Relaxed structures: Hf2ZrTiO8

In Hf2ZrTiO8, every Zr atom was replaced by Ge, Ta or W. Each began in the structure of Hf2ZrTiO8, and the atoms and the lattice relaxed within its symmetry.

Hf2GeTiO8 (P-4m2), unstable to distortion according to a learned potential, relaxed in PBE (GPAW):
{"group": "P-4m2", "cell": {"a": 3.489, "c": 10.678}, "sites": [["Ge", "1b", 0.5, 0.5, 0], ["Hf", "2e", 0, 0, 0.2526], ["O", "2g", 0, 0.5, 0.1603], ["O", "2g", 0, 0.5, 0.4179], ["O", "2g", 0, 0.5, 0.6545], ["O", "2g", 0, 0.5, 0.918], ["Ti", "1c", 0.5, 0.5, 0.5]]}

Hf2GeTiO8 (P-4m2), held on the lattice of Hf2ZrTiO8, relaxed in PBE (GPAW):
{"group": "P-4m2", "cell": {"a": 3.562, "c": 10.471}, "sites": [["Ge", "1b", 0.5, 0.5, 0], ["Hf", "2e", 0, 0, 0.2524], ["O", "2g", 0, 0.5, 0.1606], ["O", "2g", 0, 0.5, 0.4173], ["O", "2g", 0, 0.5, 0.6553], ["O", "2g", 0, 0.5, 0.9161], ["Ti", "1c", 0.5, 0.5, 0.5]]}
